Relaxed structures: Cd2Hg2SSe3

In Cd2Hg2SSe3, one S atom in 4 was replaced by Cl, As or Te. All runs used one cell of 32 atoms, in which the atoms and the lattice relaxed.

Cd2Hg2SSe3 (P3m1), relaxed in r2SCAN+rVV10:
{"group": "P3m1", "cell": {"a": 4.288, "c": 13.99}, "sites": [["Cd", "1c", "2/3", "1/3", 0.0032], ["Cd", "1c", "2/3", "1/3", 0.493], ["Hg", "1b", "1/3", "2/3", 0.2574], ["Hg", "1b", "1/3", "2/3", 0.7464], ["S", "1c", "2/3", "1/3", 0.3114], ["Se", "1b", "1/3", "2/3", 0.0665], ["Se", "1b", "1/3", "2/3", 0.5566], ["Se", "1c", "2/3", "1/3", 0.8139]]}

Cd2Hg2SSe3 (P3m1), relaxed in HSE06:
{"group": "P3m1", "cell": {"a": 4.315, "c": 14.065}, "sites": [["Cd", "1b", "1/3", "2/3", 0.5068], ["Cd", "1b", "1/3", "2/3", 0.9971], ["Hg", "1c", "2/3", "1/3", 0.2531], ["Hg", "1c", "2/3", "1/3", 0.743], ["S", "1b", "1/3", "2/3", 0.6886], ["Se", "1b", "1/3", "2/3", 0.1868], ["Se", "1c", "2/3", "1/3", 0.4429], ["Se", "1c", "2/3", "1/3", 0.9334]]}

Cd2Hg2SSe3 (P3m1), relaxed in HSE12+SOC:
{"group": "P3m1", "cell": {"a": 4.297, "c": 14.014}, "sites": [["Cd", "1c", "2/3", "1/3", 0.0028], ["Cd", "1c", "2/3", "1/3", 0.4931], ["Hg", "1b", "1/3", "2/3", 0.2571], ["Hg", "1b", "1/3", "2/3", 0.7469], ["S", "1c", "2/3", "1/3", 0.311], ["Se", "1b", "1/3", "2/3", 0.067], ["Se", "1b", "1/3", "2/3", 0.5576], ["Se", "1c", "2/3", "1/3", 0.8128]]}

Cl substituting for S in Cd2Hg2SSe3 (P3m1), 1 in 4, relaxed in r2SCAN:
{"group": "P3m1", "cell": {"a": 8.712, "c": 14.079}, "sites": [["Cd", "1a", 0, 0, 0.0055], ["Cd", "1a", 0, 0, 0.5001], ["Cd", "3d", 0.0019, 0.501, 0], ["Cd", "3d", 0.5015, 0.003, 0.4976], ["Cl", "1a", 0, 0, 0.3144], ["Hg", "1c", "2/3", "1/3", 0.2478], ["Hg", "1c", "2/3", "1/3", 0.7528], ["Hg", "3d", 0.1652, 0.3303, 0.7475], ["Hg", "3d", 0.1894, 0.3788, 0.2533], ["S", "3d", 0.5041, 0.0081, 0.3148], ["Se", "1a", 0, 0, 0.8156], ["Se", "1c", "2/3", "1/3", 0.0595], ["Se", "1c", "2/3", "1/3", 0.5599], ["Se", "3d", 0.0023, 0.5012, 0.8115], ["Se", "3d", 0.1668, 0.3337, 0.5555], ["Se", "3d", 0.1671, 0.3342, 0.0657]]}

Cl substituting for S in Cd2Hg2SSe3 (P3m1), 1 in 4, relaxed in PBEsol:
{"group": "P3m1", "cell": {"a": 8.631, "c": 13.967}, "sites": [["Cd", "1a", 0, 0, 0.0049], ["Cd", "1a", 0, 0, 0.4999], ["Cd", "3d", 0.0016, 0.5008, 0.0002], ["Cd", "3d", 0.5014, 0.0027, 0.497], ["Cl", "1a", 0, 0, 0.3136], ["Hg", "1c", "2/3", "1/3", 0.2491], ["Hg", "1c", "2/3", "1/3", 0.7521], ["Hg", "3d", 0.1654, 0.3308, 0.7475], ["Hg", "3d", 0.1879, 0.3759, 0.2535], ["S", "3d", 0.504, 0.0079, 0.3145], ["Se", "1a", 0, 0, 0.8152], ["Se", "1c", "2/3", "1/3", 0.0605], ["Se", "1c", "2/3", "1/3", 0.5598], ["Se", "3d", 0.0021, 0.501, 0.8116], ["Se", "3d", 0.1669, 0.3339, 0.5559], ["Se", "3d", 0.167, 0.334, 0.0657]]}

Cl substituting for S in Cd2Hg2SSe3 (P3m1), 1 in 4, relaxed in r2SCAN+rVV10:
{"group": "P3m1", "cell": {"a": 8.657, "c": 13.991}, "sites": [["Cd", "1a", 0, 0, 0.0061], ["Cd", "1a", 0, 0, 0.4985], ["Cd", "3d", 0.0041, 0.5021, 0], ["Cd", "3d", 0.5026, 0.0052, 0.4977], ["Cl", "1a", 0, 0, 0.3122], ["Hg", "1c", "2/3", "1/3", 0.2447], ["Hg", "1c", "2/3", "1/3", 0.7567], ["Hg", "3d", 0.1644, 0.3289, 0.7459], ["Hg", "3d", 0.1891, 0.3781, 0.2552], ["S", "3d", 0.5052, 0.0105, 0.3148], ["Se", "1a", 0, 0, 0.816], ["Se", "1c", "2/3", "1/3", 0.0571], ["Se", "1c", "2/3", "1/3", 0.5628], ["Se", "3d", 0.0044, 0.5022, 0.8113], ["Se", "3d", 0.1668, 0.3337, 0.5544], ["Se", "3d", 0.167, 0.3339, 0.0669]]}

Cl substituting for S in Cd2Hg2SSe3 (P3m1), 1 in 4, relaxed in HSE06:
{"group": "P3m1", "cell": {"a": 8.724, "c": 14.082}, "sites": [["Cd", "1a", 0, 0, 0.0044], ["Cd", "1a", 0, 0, 0.503], ["Cd", "3d", 0.5001, 0.0003, 0.0003], ["Cd", "3d", 0.5008, 0.0015, 0.4965], ["Cl", "1a", 0, 0, 0.3164], ["Hg", "1c", "2/3", "1/3", 0.2519], ["Hg", "1c", "2/3", "1/3", 0.7499], ["Hg", "3d", 0.166, 0.3321, 0.7491], ["Hg", "3d", 0.188, 0.3761, 0.2523], ["S", "3d", 0.5028, 0.0056, 0.3133], ["Se", "1a", 0, 0, 0.8139], ["Se", "1c", "2/3", "1/3", 0.0621], ["Se", "1c", "2/3", "1/3", 0.5582], ["Se", "3d", 0.0006, 0.5003, 0.8111], ["Se", "3d", 0.1671, 0.3341, 0.0648], ["Se", "3d", 0.1672, 0.3343, 0.5571]]}

As substituting for S in Cd2Hg2SSe3 (P3m1), 1 in 4, relaxed in r2SCAN:
{"group": "P3m1", "cell": {"a": 8.616, "c": 14.158}, "sites": [["As", "1a", 0, 0, 0.3222], ["Cd", "1a", 0, 0, 0.0011], ["Cd", "1a", 0, 0, 0.5061], ["Cd", "3d", 0.0044, 0.5022, 0.4886], ["Cd", "3d", 0.5025, 0.0049, 0.0031], ["Hg", "1c", "2/3", "1/3", 0.2655], ["Hg", "1c", "2/3", "1/3", 0.7363], ["Hg", "3d", 0.159, 0.318, 0.2542], ["Hg", "3d", 0.1692, 0.3383, 0.7496], ["S", "3d", 0.004, 0.502, 0.3086], ["Se", "1a", 0, 0, 0.8124], ["Se", "1c", "2/3", "1/3", 0.0712], ["Se", "1c", "2/3", "1/3", 0.5501], ["Se", "3d", 0.1676, 0.3352, 0.0632], ["Se", "3d", 0.1695, 0.339, 0.5611], ["Se", "3d", 0.503, 0.0061, 0.8144]]}

As substituting for S in Cd2Hg2SSe3 (P3m1), 1 in 4, relaxed in PBEsol:
{"group": "P3m1", "cell": {"a": 8.54, "c": 14.05}, "sites": [["As", "1a", 0, 0, 0.3209], ["Cd", "1a", 0, 0, 0.0018], ["Cd", "1a", 0, 0, 0.5044], ["Cd", "3d", 0.0041, 0.502, 0.4886], ["Cd", "3d", 0.5023, 0.0046, 0.0027], ["Hg", "1c", "2/3", "1/3", 0.2649], ["Hg", "1c", "2/3", "1/3", 0.7371], ["Hg", "3d", 0.1608, 0.3217, 0.2549], ["Hg", "3d", 0.1687, 0.3375, 0.7494], ["S", "3d", 0.0036, 0.5018, 0.3087], ["Se", "1a", 0, 0, 0.813], ["Se", "1c", "2/3", "1/3", 0.0712], ["Se", "1c", "2/3", "1/3", 0.5505], ["Se", "3d", 0.1677, 0.3354, 0.0638], ["Se", "3d", 0.1693, 0.3386, 0.561], ["Se", "3d", 0.5028, 0.0057, 0.8141]]}

As substituting for S in Cd2Hg2SSe3 (P3m1), 1 in 4, relaxed in r2SCAN+rVV10:
{"group": "P3m1", "cell": {"a": 8.559, "c": 14.09}, "sites": [["As", "1a", 0, 0, 0.3237], ["Cd", "1a", 0, 0, 0.0005], ["Cd", "1a", 0, 0, 0.5077], ["Cd", "3d", 0.006, 0.503, 0.4878], ["Cd", "3d", 0.5031, 0.0062, 0.0033], ["Hg", "1c", "2/3", "1/3", 0.2675], ["Hg", "1c", "2/3", "1/3", 0.7332], ["Hg", "3d", 0.1584, 0.3168, 0.2535], ["Hg", "3d", 0.1699, 0.3397, 0.7505], ["S", "3d", 0.0051, 0.5026, 0.3079], ["Se", "1a", 0, 0, 0.8121], ["Se", "1c", "2/3", "1/3", 0.073], ["Se", "1c", "2/3", "1/3", 0.5479], ["Se", "3d", 0.1676, 0.3352, 0.063], ["Se", "3d", 0.1698, 0.3397, 0.5619], ["Se", "3d", 0.504, 0.0081, 0.8147]]}

As substituting for S in Cd2Hg2SSe3 (P3m1), 1 in 4, relaxed in HSE06:
{"group": "P3m1", "cell": {"a": 8.623, "c": 14.161}, "sites": [["As", "1a", 0, 0, 0.3191], ["Cd", "1a", 0, 0, 0.002], ["Cd", "1a", 0, 0, 0.5028], ["Cd", "3d", 0.0029, 0.5014, 0.4904], ["Cd", "3d", 0.5019, 0.0038, 0.002], ["Hg", "1c", "2/3", "1/3", 0.262], ["Hg", "1c", "2/3", "1/3", 0.7403], ["Hg", "3d", 0.1615, 0.3231, 0.2542], ["Hg", "3d", 0.1681, 0.3362, 0.7489], ["S", "3d", 0.0025, 0.5013, 0.3096], ["Se", "1a", 0, 0, 0.813], ["Se", "1c", "2/3", "1/3", 0.0699], ["Se", "1c", "2/3", "1/3", 0.5532], ["Se", "3d", 0.1678, 0.3356, 0.064], ["Se", "3d", 0.1688, 0.3377, 0.5609], ["Se", "3d", 0.502, 0.0039, 0.8135]]}

Te substituting for S in Cd2Hg2SSe3 (P3m1), 1 in 4, relaxed in r2SCAN:
{"group": "P3m1", "cell": {"a": 8.681, "c": 14.162}, "sites": [["Cd", "1a", 0, 0, 0.0025], ["Cd", "1a", 0, 0, 0.5164], ["Cd", "3d", 0.0037, 0.5019, 0.4921], ["Cd", "3d", 0.5019, 0.0038, 0.0013], ["Hg", "1c", "2/3", "1/3", 0.2585], ["Hg", "1c", "2/3", "1/3", 0.7373], ["Hg", "3d", 0.169, 0.3379, 0.7522], ["Hg", "3d", 0.1744, 0.3487, 0.2503], ["S", "3d", 0.0005, 0.5002, 0.3111], ["Se", "1a", 0, 0, 0.8133], ["Se", "1c", "2/3", "1/3", 0.0678], ["Se", "1c", "2/3", "1/3", 0.5503], ["Se", "3d", 0.168, 0.3361, 0.061], ["Se", "3d", 0.17, 0.34, 0.5622], ["Se", "3d", 0.5032, 0.0064, 0.8132], ["Te", "1a", 0, 0, 0.3172]]}

Te substituting for S in Cd2Hg2SSe3 (P3m1), 1 in 4, relaxed in PBEsol:
{"group": "P3m1", "cell": {"a": 8.608, "c": 14.043}, "sites": [["Cd", "1a", 0, 0, 0.0033], ["Cd", "1a", 0, 0, 0.5147], ["Cd", "3d", 0.0032, 0.5016, 0.4919], ["Cd", "3d", 0.502, 0.0039, 0.0009], ["Hg", "1c", "2/3", "1/3", 0.2587], ["Hg", "1c", "2/3", "1/3", 0.7385], ["Hg", "3d", 0.1684, 0.3369, 0.7517], ["Hg", "3d", 0.1751, 0.3503, 0.2508], ["S", "3d", 0.0001, 0.5001, 0.311], ["Se", "1a", 0, 0, 0.8139], ["Se", "1c", "2/3", "1/3", 0.0679], ["Se", "1c", "2/3", "1/3", 0.551], ["Se", "3d", 0.1682, 0.3364, 0.0615], ["Se", "3d", 0.1699, 0.3398, 0.5621], ["Se", "3d", 0.5029, 0.0057, 0.813], ["Te", "1a", 0, 0, 0.3162]]}

Te substituting for S in Cd2Hg2SSe3 (P3m1), 1 in 4, relaxed in r2SCAN+rVV10:
{"group": "P3m1", "cell": {"a": 8.627, "c": 14.087}, "sites": [["Cd", "1a", 0, 0, 0.0018], ["Cd", "1a", 0, 0, 0.5178], ["Cd", "3d", 0.0052, 0.5026, 0.4915], ["Cd", "3d", 0.5026, 0.0051, 0.0014], ["Hg", "1c", "2/3", "1/3", 0.2605], ["Hg", "1c", "2/3", "1/3", 0.7342], ["Hg", "3d", 0.1696, 0.3393, 0.7531], ["Hg", "3d", 0.1739, 0.3478, 0.2495], ["S", "3d", 0.0011, 0.5006, 0.3107], ["Se", "1a", 0, 0, 0.8128], ["Se", "1c", "2/3", "1/3", 0.0694], ["Se", "1c", "2/3", "1/3", 0.5482], ["Se", "3d", 0.168, 0.336, 0.0606], ["Se", "3d", 0.1703, 0.3406, 0.563], ["Se", "3d", 0.5042, 0.0084, 0.8134], ["Te", "1a", 0, 0, 0.3183]]}

Te substituting for S in Cd2Hg2SSe3 (P3m1), 1 in 4, relaxed in HSE06:
{"group": "P3m1", "cell": {"a": 8.686, "c": 14.159}, "sites": [["Cd", "1a", 0, 0, 0.0033], ["Cd", "1a", 0, 0, 0.5142], ["Cd", "3d", 0.0021, 0.501, 0.4925], ["Cd", "3d", 0.5014, 0.0027, 0.0008], ["Hg", "1c", "2/3", "1/3", 0.2565], ["Hg", "1c", "2/3", "1/3", 0.741], ["Hg", "3d", 0.1681, 0.3362, 0.7511], ["Hg", "3d", 0.1748, 0.3496, 0.251], ["S", "3d", 0.5, 0.0001, 0.3111], ["Se", "1a", 0, 0, 0.8135], ["Se", "1c", "2/3", "1/3", 0.0669], ["Se", "1c", "2/3", "1/3", 0.5532], ["Se", "3d", 0.1681, 0.3363, 0.062], ["Se", "3d", 0.1697, 0.3394, 0.5619], ["Se", "3d", 0.5021, 0.0043, 0.8126], ["Te", "1a", 0, 0, 0.3156]]}

Te substituting for S in Cd2Hg2SSe3 (P3m1), 1 in 4, relaxed in HSE12+SOC:
{"group": "P3m1", "cell": {"a": 8.651, "c": 14.106}, "sites": [["Cd", "1a", 0, 0, 0.0033], ["Cd", "1a", 0, 0, 0.5142], ["Cd", "3d", 0.0019, 0.501, 0.4924], ["Cd", "3d", 0.5013, 0.0027, 0.0007], ["Hg", "1c", "2/3", "1/3", 0.2564], ["Hg", "1c", "2/3", "1/3", 0.7414], ["Hg", "3d", 0.1681, 0.3361, 0.7511], ["Hg", "3d", 0.1749, 0.3498, 0.2512], ["S", "3d", 0.5001, 0.0001, 0.3106], ["Se", "1a", 0, 0, 0.8131], ["Se", "1c", "2/3", "1/3", 0.0672], ["Se", "1c", "2/3", "1/3", 0.5538], ["Se", "3d", 0.1682, 0.3363, 0.0624], ["Se", "3d", 0.1697, 0.3395, 0.5622], ["Se", "3d", 0.5021, 0.0041, 0.8121], ["Te", "1a", 0, 0, 0.3152]]}
